Relaxed structures: TiIr3

In TiIr3, one Ti atom in 8 was replaced by Gd or Lu. All runs used one cell of 32 atoms, in which the atoms and the lattice relaxed.

TiIr3 (Pm-3m), relaxed in SG4 (VASP):
{"group": "Pm-3m", "cell": {"a": 3.833}, "sites": [["Ir", "3c", 0, 0.5, 0.5], ["Ti", "1a", 0, 0, 0]]}

Lu substituting for Ti in TiIr3 (Pm-3m), 1 in 8, relaxed in r2SCAN (VASP):
{"group": "Pm-3m", "cell": {"a": 7.752}, "sites": [["Ir", "12i", 0, 0.2559, 0.2559], ["Ir", "12j", 0.2508, 0.2508, 0.5], ["Lu", "1a", 0, 0, 0], ["Ti", "1b", 0.5, 0.5, 0.5], ["Ti", "3c", 0, 0.5, 0.5], ["Ti", "3d", 0, 0, 0.5]]}

Lu substituting for Ti in TiIr3 (Pm-3m), 1 in 8, relaxed in PBEsol (VASP):
{"group": "Pm-3m", "cell": {"a": 7.704}, "sites": [["Ir", "12i", 0, 0.2557, 0.2557], ["Ir", "12j", 0.2507, 0.2507, 0.5], ["Lu", "1a", 0, 0, 0], ["Ti", "1b", 0.5, 0.5, 0.5], ["Ti", "3c", 0, 0.5, 0.5], ["Ti", "3d", 0, 0, 0.5]]}

Lu substituting for Ti in TiIr3 (Pm-3m), 1 in 8, relaxed in SG4 (VASP):
{"group": "Pm-3m", "cell": {"a": 7.701}, "sites": [["Ir", "12i", 0, 0.2557, 0.2557], ["Ir", "12j", 0.2508, 0.2508, 0.5], ["Lu", "1a", 0, 0, 0], ["Ti", "1b", 0.5, 0.5, 0.5], ["Ti", "3c", 0, 0.5, 0.5], ["Ti", "3d", 0, 0, 0.5]]}
